Relaxed structures: Ta3Sn

Hydrostatic pressure was applied to Ta3Sn. The atoms and the lattice relaxed at each pressure.

Ta3Sn (Pm-3n), at 2 GPa, relaxed in r2SCAN (VASP):
{"group": "Pm-3n", "cell": {"a": 5.281}, "sites": [["Sn", "2a", 0, 0, 0], ["Ta", "6c", 0, 0.5, 0.25]]}

Ta3Sn (Pm-3n), at 2 GPa, relaxed in PBEsol (GPAW):
{"group": "Pm-3n", "cell": {"a": 5.244}, "sites": [["Sn", "2a", 0, 0, 0], ["Ta", "6c", 0, 0.5, 0.25]]}

Ta3Sn (Pm-3n), at 4 GPa, relaxed in r2SCAN (VASP):
{"group": "Pm-3n", "cell": {"a": 5.263}, "sites": [["Sn", "2a", 0, 0, 0], ["Ta", "6c", 0, 0.5, 0.25]]}

Ta3Sn (Pm-3n), at 4 GPa, relaxed in PBEsol (GPAW):
{"group": "Pm-3n", "cell": {"a": 5.227}, "sites": [["Sn", "2a", 0, 0, 0], ["Ta", "6c", 0, 0.5, 0.25]]}

Ta3Sn (Pm-3n), at 6 GPa, relaxed in r2SCAN (VASP):
{"group": "Pm-3n", "cell": {"a": 5.247}, "sites": [["Sn", "2a", 0, 0, 0], ["Ta", "6c", 0, 0.5, 0.25]]}

Ta3Sn (Pm-3n), at 6 GPa, relaxed in PBEsol (GPAW):
{"group": "Pm-3n", "cell": {"a": 5.211}, "sites": [["Sn", "2a", 0, 0, 0], ["Ta", "6c", 0, 0.5, 0.25]]}

Ta3Sn (Pm-3n), at 8 GPa, relaxed in r2SCAN (VASP):
{"group": "Pm-3n", "cell": {"a": 5.231}, "sites": [["Sn", "2a", 0, 0, 0], ["Ta", "6c", 0, 0.5, 0.25]]}

Ta3Sn (Pm-3n), at 8 GPa, relaxed in PBEsol (GPAW):
{"group": "Pm-3n", "cell": {"a": 5.196}, "sites": [["Sn", "2a", 0, 0, 0], ["Ta", "6c", 0, 0.5, 0.25]]}
